Relaxed structures: YPd3

In YPd3, every Y atom was replaced by Zr, La or Lu. Each began in the structure of YPd3, and the atoms and the lattice relaxed within its symmetry.

YPd3 (Pm-3m), relaxed in SCAN (VASP):
{"group": "Pm-3m", "cell": {"a": 4.083}, "sites": [["Pd", "3c", 0, 0.5, 0.5], ["Y", "1a", 0, 0, 0]]}

YPd3 (Pm-3m), relaxed in rev-vdW-DF2 (CP2K):
{"group": "Pm-3m", "cell": {"a": 4.103}, "sites": [["Pd", "3c", 0, 0.5, 0.5], ["Y", "1a", 0, 0, 0]]}

ZrPd3 (Pm-3m), relaxed in r2SCAN (VASP):
{"group": "Pm-3m", "cell": {"a": 4.002}, "sites": [["Pd", "3c", 0, 0.5, 0.5], ["Zr", "1a", 0, 0, 0]]}

ZrPd3 (Pm-3m), relaxed in PBEsol (VASP):
{"group": "Pm-3m", "cell": {"a": 3.969}, "sites": [["Pd", "3c", 0, 0.5, 0.5], ["Zr", "1a", 0, 0, 0]]}

ZrPd3 (Pm-3m), relaxed in LDA (GPAW):
{"group": "Pm-3m", "cell": {"a": 3.934}, "sites": [["Pd", "3c", 0, 0.5, 0.5], ["Zr", "1a", 0, 0, 0]]}

ZrPd3 (Pm-3m), relaxed in SCAN (VASP):
{"group": "Pm-3m", "cell": {"a": 3.984}, "sites": [["Pd", "3c", 0, 0.5, 0.5], ["Zr", "1a", 0, 0, 0]]}

ZrPd3 (Pm-3m), relaxed in rev-vdW-DF2 (CP2K):
{"group": "Pm-3m", "cell": {"a": 4.006}, "sites": [["Pd", "3c", 0, 0.5, 0.5], ["Zr", "1a", 0, 0, 0]]}

LaPd3 (Pm-3m), relaxed in r2SCAN (VASP):
{"group": "Pm-3m", "cell": {"a": 4.203}, "sites": [["La", "1a", 0, 0, 0], ["Pd", "3c", 0, 0.5, 0.5]]}

LuPd3 (Pm-3m), relaxed in r2SCAN (VASP):
{"group": "Pm-3m", "cell": {"a": 4.056}, "sites": [["Lu", "1a", 0, 0, 0], ["Pd", "3c", 0, 0.5, 0.5]]}

LuPd3 (Pm-3m), relaxed in SCAN (VASP):
{"group": "Pm-3m", "cell": {"a": 4.027}, "sites": [["Lu", "1a", 0, 0, 0], ["Pd", "3c", 0, 0.5, 0.5]]}

ZrPd3 (Pm-3m), held on the lattice of YPd3, relaxed in r2SCAN (VASP):
{"group": "Pm-3m", "cell": {"a": 4.1}, "sites": [["Pd", "3c", 0, 0.5, 0.5], ["Zr", "1a", 0, 0, 0]]}

ZrPd3 (Pm-3m), held on the lattice of YPd3, relaxed in PBEsol (VASP):
{"group": "Pm-3m", "cell": {"a": 4.056}, "sites": [["Pd", "3c", 0, 0.5, 0.5], ["Zr", "1a", 0, 0, 0]]}

ZrPd3 (Pm-3m), held on the lattice of YPd3, relaxed in LDA (GPAW):
{"group": "Pm-3m", "cell": {"a": 4.016}, "sites": [["Pd", "3c", 0, 0.5, 0.5], ["Zr", "1a", 0, 0, 0]]}

ZrPd3 (Pm-3m), held on the lattice of YPd3, relaxed in SCAN (VASP):
{"group": "Pm-3m", "cell": {"a": 4.083}, "sites": [["Pd", "3c", 0, 0.5, 0.5], ["Zr", "1a", 0, 0, 0]]}

ZrPd3 (Pm-3m), held on the lattice of YPd3, relaxed in rev-vdW-DF2 (CP2K):
{"group": "Pm-3m", "cell": {"a": 4.103}, "sites": [["Pd", "3c", 0, 0.5, 0.5], ["Zr", "1a", 0, 0, 0]]}
